Crystal record: NaLiSrGeS4 (I-4)

NaLiSrGeS4 was modelled from Li2SrGeS4 (I-42m) by replacing 50% of the Li by Na in an ordered pattern.

Method
We optimised the atoms and lattice with plane-wave PBEsol in VASP, keeping the symmetry. We then ran G0W0@PBE (VASP) on the result. For comparison we relaxed it with the machine-learned potential PET-OMAD-S.

Computing times, on virtual CPUs of a shared Intel Xeon server
Method | k-points | One run
PBEsol (VASP) | 5×5×5 | not given
r2SCAN (GPAW) | 5×5×5 | 1.8 min on 2 CPUs
r2SCAN0 (VASP) | 3×3×3 | not given
G0W0@PBE (VASP) | 2×2×2 | not given
PET-OMAD-S | n/a | under 1 s on 1 CPU
One run is the wall time to compute the 8-atom cell from scratch, at fixed geometry with those k-points, plus any analysis of its bands, orbitals and charges, which differs between methods.

The G0W0@PBE gap is rough, as its k-mesh is coarse. The formation energy's elemental references include the S8 molecule.

Structure
data_NaLiSrGeS4
_symmetry_space_group_name_H-M 'I-4'
_symmetry_Int_Tables_number 82
_cell_length_a 6.79
_cell_length_b 6.79
_cell_length_c 7.523
_cell_angle_alpha 90
_cell_angle_beta 90
_cell_angle_gamma 90
loop_
_atom_site_label
_atom_site_fract_x
_atom_site_fract_y
_atom_site_fract_z
Na1 0 0.5 0.25
Li1 0.5 0 0.25
S1 0.3254 0.2924 0.1654
Ge1 0 0 0.5
Sr1 0 0 0

Li has 4 S at 2.40 Å; Ge has 4 S at 2.22 Å.

Properties
Band gap (eV): PBEsol gives 2.36, G0W0@PBE gives 4.05
Formation energy (eV/atom): PBEsol gives −1.230, PET-OMAD-S gives −1.232
Volume per atom (Å³): PBEsol gives 21.68, PET-OMAD-S gives 21.67
Mean static permittivity: PBEsol gives 11.3
Bulk modulus (GPa): PBEsol gives 40, PET-OMAD-S gives 39
Harmonic-mean electron mass (m_e): PBEsol gives 0.519

In PBEsol the gap is direct; the valence edge is mainly S p; the conduction edge is mainly Ge s and S p.

Stability
At 0 K, PBEsol finds no imaginary vibration at the zone centre, though local-orbital PBEsol in the program SIESTA finds it unstable against strain.